Relaxed structures: TaN

Shear strain was applied to TaN between [11-20] and [1-100]. The strain is the decrease of the right angle between them, in hundredths of a radian. Only the atoms relaxed in the strained cells.

TaN (P-62m), relaxed in PBEsol (our DFT code):
{"group": "P-62m", "cell": {"a": 5.179, "c": 2.896}, "sites": [["N", "3f", 0, 0.3934, 0], ["Ta", "1a", 0, 0, 0], ["Ta", "2d", "1/3", "2/3", 0.5]]}

TaN (P-62m), relaxed in PBE (CP2K):
{"group": "P-62m", "cell": {"a": 5.202, "c": 2.911}, "sites": [["N", "3f", 0, 0.3927, 0], ["Ta", "1a", 0, 0, 0], ["Ta", "2d", "1/3", "2/3", 0.5]]}

TaN (P-62m), +1.5% shear strain between [11-20] and [1-100], relaxed in PBEsol (our DFT code):
{"group": "Pm", "cell": {"a": 5.145, "b": 2.896, "c": 5.179, "beta": 119.35}, "sites": [["N", "1a", 0.0007, 0, 0.3937], ["N", "1a", 0.3941, 0, 0.0004], ["N", "1a", 0.6073, 0, 0.607], ["Ta", "1a", 0.9988, 0, 0.9994], ["Ta", "1b", 0.3329, 0.5, 0.667], ["Ta", "1b", 0.6662, 0.5, 0.3326]]}

TaN (P-62m), +3% shear strain between [11-20] and [1-100], relaxed in PBEsol (our DFT code):
{"group": "Pm", "cell": {"a": 5.112, "b": 2.896, "c": 5.179, "beta": 118.71}, "sites": [["N", "1a", 0.0014, 0, 0.3939], ["N", "1a", 0.3949, 0, 0.0008], ["N", "1a", 0.6079, 0, 0.6073], ["Ta", "1a", 0.9975, 0, 0.9988], ["Ta", "1b", 0.3324, 0.5, 0.6673], ["Ta", "1b", 0.6659, 0.5, 0.3319]]}

TaN (P-62m), +4.5% shear strain between [11-20] and [1-100], relaxed in PBEsol (our DFT code):
{"group": "Pm", "cell": {"a": 5.078, "b": 2.896, "c": 5.18, "beta": 118.05}, "sites": [["N", "1a", 0.0022, 0, 0.3941], ["N", "1a", 0.3957, 0, 0.0013], ["N", "1a", 0.6085, 0, 0.6076], ["Ta", "1a", 0.9962, 0, 0.9982], ["Ta", "1b", 0.3319, 0.5, 0.6676], ["Ta", "1b", 0.6655, 0.5, 0.3313]]}

TaN (P-62m), +4.5% shear strain between [11-20] and [1-100], relaxed in r2SCAN (our DFT code):
{"group": "Pm", "cell": {"a": 5.1, "b": 2.909, "c": 5.202, "beta": 118.05}, "sites": [["N", "1a", 0.002, 0, 0.393], ["N", "1a", 0.3945, 0, 0.0011], ["N", "1a", 0.6095, 0, 0.6086], ["Ta", "1a", 0.9964, 0, 0.9983], ["Ta", "1b", 0.3321, 0.5, 0.6674], ["Ta", "1b", 0.6656, 0.5, 0.3315]]}

TaN (P-62m), +4.5% shear strain between [11-20] and [1-100], relaxed in PBE (CP2K):
{"group": "Pm", "cell": {"a": 5.101, "b": 2.911, "c": 5.204, "beta": 118.05}, "sites": [["N", "1a", 0.002, 0, 0.3934], ["N", "1a", 0.3949, 0, 0.0012], ["N", "1a", 0.609, 0, 0.6081], ["Ta", "1a", 0.9964, 0, 0.9983], ["Ta", "1b", 0.3321, 0.5, 0.6675], ["Ta", "1b", 0.6656, 0.5, 0.3315]]}
